Computed properties of Nb3Pt2 (P63/mmc)

Nb3Pt2 was modelled from Mo3Pt2 (P63/mmc; itself made from Pt2Si3 by substitution) by replacing Mo by Nb.

Structure relaxed by PBEsol in our DFT code. Also run on that structure: the hybrid HSE06 (our DFT code) and r2SCAN (GPAW).

Computing times, on virtual CPUs of a shared AMD EPYC server
Method | k-points | One run
PBEsol (our DFT code) | 9×9×2 | 24 s on 1 CPU
r2SCAN (GPAW) | 9×9×2 | not given
rMS-RPBEl (VASP) | 9×9×2 | not given
HSE06 (our DFT code) | 9×9×2 | 40 s on 6 CPUs
PBEsol+DMFT (w2dynamics) | 10×10×2 | not given
One run is the wall time to compute the 10-atom cell from scratch, at fixed geometry with those k-points, plus any analysis of its bands, orbitals and charges, which differs between methods. DMFT's k-points and times are for primitive cells, which can have fewer atoms, and one run covers its bands and all the iterations of its loop.

HSE06 tends to make a metal's bands too wide and its moments too large, so a GGA is often nearer to measurement. The density of states is a broadened average over interpolated bands, and can be 20% or more from the value at the Fermi level itself.

The crystal is hexagonal (P63/mmc). Its primitive cell in JSON:
{"lattice_angstrom": [[3.965, 0.0, 0.0], [-1.9825, 3.4338, 0.0], [0.0, 0.0, 13.9054]], "species": ["Nb", "Nb", "Nb", "Nb", "Nb", "Nb", "Pt", "Pt", "Pt", "Pt"], "fractional": [[0.3333, 0.6667, 0.5582], [0.6667, 0.3333, 0.0582], [0.6667, 0.3333, 0.4418], [0.3333, 0.6667, 0.9418], [0.0, 0.0, 0.25], [0.0, 0.0, 0.75], [0.3333, 0.6667, 0.3481], [0.6667, 0.3333, 0.8481], [0.6667, 0.3333, 0.6519], [0.3333, 0.6667, 0.1519]]}

At 0 K, PBEsol finds almost no stiffness against one strain. In PBEsol it is unstable against its elements.

Property | Method and value
Formation energy (eV/atom) | PBEsol gives 0.039
Volume per atom (Å³) | PBEsol gives 18.93
Density of states at E_F (states/eV per atom) | PBEsol gives 0.92, HSE06 gives 0.66, r2SCAN gives 0.84
Highest phonon at Γ (cm⁻¹) | PBEsol gives 219

It has no band gap in PBEsol, and the states at the Fermi level are mainly Nb d. It has none in HSE06 either. The machine-learned potential SevenNet-0 has no result, as it relaxes the crystal to another structure. Dynamical mean-field theory (PBEsol+DMFT in w2dynamics; U = 3 eV and J = 0.48 eV on Nb d) describes the paramagnet at 600 K. Such results depend on U and J. The paramagnet is a Fermi liquid. It has a mass enhancement of 1.1 and no large unscreened d moment.